Relaxed structures: MgCoNiIn

Superlattices of MgCoNiIn and CdCoNiIn were built with (001) interfaces. Each has n planes of Mg and then n of Cd, and n was varied. Each stands free: its atoms and lattice relaxed, so the two kinds of layer share one in-plane lattice. The two pure crystals are given unstrained, in the same structure.

MgCoNiIn (F-43m), spin-polarized, relaxed in LDA (our DFT code):
{"group": "F-43m", "cell": {"a": 5.99}, "sites": [["Co", "4c", 0.25, 0.25, 0.25], ["In", "4b", 0, 0, 0.5], ["Mg", "4a", 0, 0, 0], ["Ni", "4d", 0.25, 0.25, 0.75]]}

MgCoNiIn (F-43m), spin-polarized, relaxed in OFR2 (VASP) (doubtful):
{"group": "F-43m", "cell": {"a": 6.087}, "sites": [["Co", "4c", 0.25, 0.25, 0.25], ["In", "4b", 0, 0, 0.5], ["Mg", "4a", 0, 0, 0], ["Ni", "4d", 0.25, 0.25, 0.75]]}

MgCoNiIn (F-43m), spin-polarized, relaxed in r2SCAN (VASP) (doubtful):
{"group": "F-43m", "cell": {"a": 6.16}, "sites": [["Co", "4c", 0.25, 0.25, 0.25], ["In", "4b", 0, 0, 0.5], ["Mg", "4a", 0, 0, 0], ["Ni", "4d", 0.25, 0.25, 0.75]]}

MgCdCo2Ni2In2 (P-4m2), 1 + 1 superlattice, spin-polarized, relaxed in LDA (our DFT code) (doubtful):
{"group": "P-4m2", "cell": {"a": 4.17, "c": 6.301}, "sites": [["Cd", "1a", 0, 0, 0], ["Co", "2g", 0, 0.5, 0.748], ["In", "1b", 0.5, 0.5, 0], ["In", "1d", 0, 0, 0.5], ["Mg", "1c", 0.5, 0.5, 0.5], ["Ni", "2g", 0, 0.5, 0.2539]]}

MgCdCo2Ni2In2 (P-4m2), 1 + 1 superlattice, spin-polarized, relaxed in r2SCAN (VASP) (doubtful):
{"group": "P-4m2", "cell": {"a": 4.387, "c": 6.227}, "sites": [["Cd", "1a", 0, 0, 0], ["Co", "2g", 0, 0.5, 0.7479], ["In", "1b", 0.5, 0.5, 0], ["In", "1d", 0, 0, 0.5], ["Mg", "1c", 0.5, 0.5, 0.5], ["Ni", "2g", 0, 0.5, 0.254]]}

CdCoNiIn (F-43m), spin-polarized, not the ground state, relaxed in LDA (our DFT code):
{"group": "F-43m", "cell": {"a": 6.067}, "sites": [["Cd", "4a", 0, 0, 0], ["Co", "4c", 0.25, 0.25, 0.25], ["In", "4b", 0, 0, 0.5], ["Ni", "4d", 0.25, 0.25, 0.75]]}

CdCoNiIn (F-43m), spin-polarized, not the ground state, relaxed in OFR2 (VASP):
{"group": "F-43m", "cell": {"a": 6.174}, "sites": [["Cd", "4a", 0, 0, 0], ["Co", "4c", 0.25, 0.25, 0.25], ["In", "4b", 0, 0, 0.5], ["Ni", "4d", 0.25, 0.25, 0.75]]}

CdCoNiIn (F-43m), spin-polarized, not the ground state, relaxed in r2SCAN (VASP) (doubtful):
{"group": "F-43m", "cell": {"a": 6.256}, "sites": [["Cd", "4a", 0, 0, 0], ["Co", "4c", 0.25, 0.25, 0.25], ["In", "4b", 0, 0, 0.5], ["Ni", "4d", 0.25, 0.25, 0.75]]}
